Crystal record: Na3LuF6 (P21/c)

Na3LuF6 was modelled from Na3ScF6 (P21/c) by replacing Sc by Lu.

VASP relaxed the cell in r2SCAN, with PBE PAW potentials (F, Na_pv, Lu), a 520 eV cutoff, Gaussian smearing of 0.02 eV. That geometry also served for the hybrid HSE06 (VASP). A copy was also relaxed with PBEsol (VASP).

Computing times, on virtual CPUs of a shared server
Method | k-points | One run
r2SCAN (VASP) | 5×4×3 | not given
r2SCAN (GPAW) | 5×4×3 | 12 min on 8 CPUs
PBEsol (VASP) | 5×4×3 | not given
HSE06 (VASP) | 3×2×2 | not given
One run is the wall time to compute the 20-atom cell from scratch, at fixed geometry with those k-points, plus any analysis of its bands, orbitals and charges, which differs between methods.

The crystal is monoclinic (P21/c). Its primitive cell in POSCAR format:
Na3LuF6
1.0
-5.6546 0 0.0505
0 -5.8586 0
5.4565 0 8.1803
F Na Lu
12 6 2
Direct
0.2659 0.7963 0.5893
0.7341 0.2963 0.9107
0.7341 0.2037 0.4107
0.2659 0.7037 0.0893
0.6319 0.6789 0.4466
0.3681 0.1789 0.0534
0.3681 0.3211 0.5534
0.6319 0.8211 0.9466
0.8991 0.9171 0.7616
0.1009 0.4171 0.7384
0.1009 0.0829 0.2384
0.8991 0.5829 0.2616
0.2834 0.4445 0.2671
0.7166 0.9445 0.2329
0.7166 0.5555 0.7329
0.2834 0.0555 0.7671
0.5 0.5 0
0.5 0 0.5
0 0.5 0.5
0 0 0

Lu has 6 F at 2.12 to 2.14 Å.

Property | r2SCAN | HSE06 | PBEsol
Band gap (eV) | 6.44 | 8.58 | 5.50
Formation energy (eV/atom) | n/a | n/a | −3.250
Volume per atom (Å³) | 13.63 | n/a | 13.97
Harmonic-mean electron mass (m_e) | 0.564 | n/a | 0.555

In r2SCAN the gap is direct; the valence edge is mainly Lu f; the conduction edge is mainly Na s and F s.

At 0 K, the machine-learned potential PET-MAD-S 1.6 finds it unstable, with imaginary vibration at the zone centre (down to 56i cm⁻¹).